Relaxed structures: Ba2NbTiO6

Shear strain was applied to Ba2NbTiO6 between [100] and [001]. The strain is the decrease of the right angle between them, in hundredths of a radian. Only the atoms relaxed in the strained cells.

Ba2NbTiO6 (P4/mmm), +1.8% shear strain between [100] and [001], relaxed in PBEsol (VASP):
{"group": "P2/m", "cell": {"a": 4.038, "b": 4.038, "c": 8.067, "beta": 91.03}, "sites": [["Ba", "2n", 0.4995, 0.5, 0.7599], ["Nb", "1c", 0, 0, 0.5], ["O", "1b", 0, 0.5, 0], ["O", "1d", 0.5, 0, 0], ["O", "1f", 0, 0.5, 0.5], ["O", "1g", 0.5, 0, 0.5], ["O", "2m", 0.0002, 0, 0.25], ["Ti", "1a", 0, 0, 0]]}

Ba2NbTiO6 (P4/mmm), +3.6% shear strain between [100] and [001], relaxed in PBEsol (VASP):
{"group": "P2/m", "cell": {"a": 4.038, "b": 4.038, "c": 8.068, "beta": 92.06}, "sites": [["Ba", "2n", 0.4989, 0.5, 0.76], ["Nb", "1c", 0, 0, 0.5], ["O", "1b", 0, 0.5, 0], ["O", "1d", 0.5, 0, 0], ["O", "1f", 0, 0.5, 0.5], ["O", "1g", 0.5, 0, 0.5], ["O", "2m", 0.0003, 0, 0.25], ["Ti", "1a", 0, 0, 0]]}

Ba2NbTiO6 (P4/mmm), +5.4% shear strain between [100] and [001], relaxed in PBEsol (VASP):
{"group": "P2/m", "cell": {"a": 4.039, "b": 4.038, "c": 8.069, "beta": 93.09}, "sites": [["Ba", "2n", 0.4984, 0.5, 0.76], ["Nb", "1c", 0, 0, 0.5], ["O", "1b", 0, 0.5, 0], ["O", "1d", 0.5, 0, 0], ["O", "1f", 0, 0.5, 0.5], ["O", "1g", 0.5, 0, 0.5], ["O", "2m", 0.0005, 0, 0.25], ["Ti", "1a", 0, 0, 0]]}
